Relaxed structures: UNi2As2

In UNi2As2, one Ni atom in 12 (5-fold site) was replaced by Al, Co or Zn. All runs used one cell of 30 atoms, in which the atoms and the lattice relaxed.

UNi2As2 (Cmme), spin-polarized, relaxed in PBEsol (VASP):
{"group": "Cmme", "cell": {"a": 5.845, "b": 5.847, "c": 9.025}, "sites": [["As", "4b", 0.25, 0, 0.5], ["As", "4g", 0, 0.25, 0.8693], ["Ni", "4a", 0.25, 0, 0], ["Ni", "4g", 0, 0.25, 0.6177], ["U", "4g", 0, 0.25, 0.2475]]}

UNi2As2 (started in Cmme), spin-polarized, relaxed in r2SCAN (our DFT code):
{"group": "P4/nmm", "origin": 2, "cell": {"a": 4.175, "c": 9.2}, "sites": [["As", "2b", 0.25, 0.75, 0.5], ["As", "2c", 0.25, 0.25, 0.8702], ["Ni", "2a", 0.25, 0.75, 0], ["Ni", "2c", 0.25, 0.25, 0.6176], ["U", "2c", 0.25, 0.25, 0.2471]]}

Al substituting for Ni (5-fold site) in UNi2As2 (Cmme), 1 in 12, spin-polarized, relaxed in PBEsol (VASP):
{"group": "Cmm2", "cell": {"a": 5.897, "b": 17.653, "c": 9.04}, "sites": [["Al", "2b", 0, 0.5, 0.6333], ["As", "2a", 0, 0, 0.1326], ["As", "2b", 0, 0.5, 0.8979], ["As", "4c", 0.25, 0.25, 0.4972], ["As", "4e", 0, 0.1707, 0.8647], ["As", "4e", 0, 0.3342, 0.1288], ["As", "8f", 0.244, 0.086, 0.494], ["Ni", "2a", 0, 0, 0.3842], ["Ni", "4c", 0.25, 0.25, 0.001], ["Ni", "4e", 0, 0.1683, 0.6148], ["Ni", "4e", 0, 0.3333, 0.3806], ["Ni", "8f", 0.2313, 0.0881, 0.0021], ["U", "2a", 0, 0, 0.7562], ["U", "2b", 0, 0.5, 0.2447], ["U", "4e", 0, 0.1682, 0.2445], ["U", "4e", 0, 0.3328, 0.7518]]}

Co substituting for Ni (5-fold site) in UNi2As2 (Cmme), 1 in 12, spin-polarized, relaxed in PBEsol (VASP):
{"group": "Cmm2", "cell": {"a": 5.838, "b": 17.517, "c": 9.019}, "sites": [["As", "2a", 0, 0, 0.1285], ["As", "2b", 0, 0.5, 0.8624], ["As", "4c", 0.25, 0.25, 0.5025], ["As", "4e", 0, 0.1652, 0.8709], ["As", "4e", 0, 0.3324, 0.1319], ["As", "8f", 0.248, 0.4173, 0.4998], ["Co", "2b", 0, 0.5, 0.6117], ["Ni", "2a", 0, 0, 0.3806], ["Ni", "4c", 0.25, 0.25, 0.9996], ["Ni", "4e", 0, 0.1653, 0.6186], ["Ni", "4e", 0, 0.3327, 0.3831], ["Ni", "8f", 0.242, 0.4175, 0.0002], ["U", "2a", 0, 0, 0.7518], ["U", "2b", 0, 0.5, 0.2472], ["U", "4e", 0, 0.166, 0.2493], ["U", "4e", 0, 0.3332, 0.7531]]}

Zn substituting for Ni (5-fold site) in UNi2As2 (Cmme), 1 in 12, spin-polarized, relaxed in PBEsol (VASP):
{"group": "Cmm2", "cell": {"a": 5.883, "b": 17.609, "c": 9.059}, "sites": [["As", "2a", 0, 0, 0.1332], ["As", "2b", 0, 0.5, 0.896], ["As", "4c", 0.25, 0.25, 0.4958], ["As", "4e", 0, 0.1703, 0.8645], ["As", "4e", 0, 0.3342, 0.1288], ["As", "8f", 0.2446, 0.0854, 0.4959], ["Ni", "2a", 0, 0, 0.3843], ["Ni", "4c", 0.25, 0.25, 0.0004], ["Ni", "4e", 0, 0.1686, 0.6147], ["Ni", "4e", 0, 0.3342, 0.3804], ["Ni", "8f", 0.2323, 0.0874, 0.0012], ["U", "2a", 0, 0, 0.7553], ["U", "2b", 0, 0.5, 0.2441], ["U", "4e", 0, 0.1681, 0.2444], ["U", "4e", 0, 0.3327, 0.7512], ["Zn", "2b", 0, 0.5, 0.6378]]}

Zn substituting for Ni (5-fold site) in UNi2As2 (Cmme), 1 in 12, spin-polarized, relaxed in r2SCAN (our DFT code):
{"group": "Cmm2", "cell": {"a": 5.995, "b": 17.842, "c": 9.208}, "sites": [["As", "2a", 0, 0, 0.8672], ["As", "2b", 0, 0.5, 0.1086], ["As", "4c", 0.25, 0.25, 0.5031], ["As", "4e", 0, 0.1693, 0.1329], ["As", "4e", 0, 0.3342, 0.8719], ["As", "8f", 0.2419, 0.0863, 0.5036], ["Ni", "2a", 0, 0, 0.6141], ["Ni", "4c", 0.25, 0.25, 0.0008], ["Ni", "4e", 0, 0.1693, 0.3855], ["Ni", "4e", 0, 0.3339, 0.6179], ["Ni", "8f", 0.2335, 0.0862, 0.9989], ["U", "2a", 0, 0, 0.2454], ["U", "2b", 0, 0.5, 0.7547], ["U", "4e", 0, 0.1684, 0.7568], ["U", "4e", 0, 0.3321, 0.2472], ["Zn", "2b", 0, 0.5, 0.3676]]}
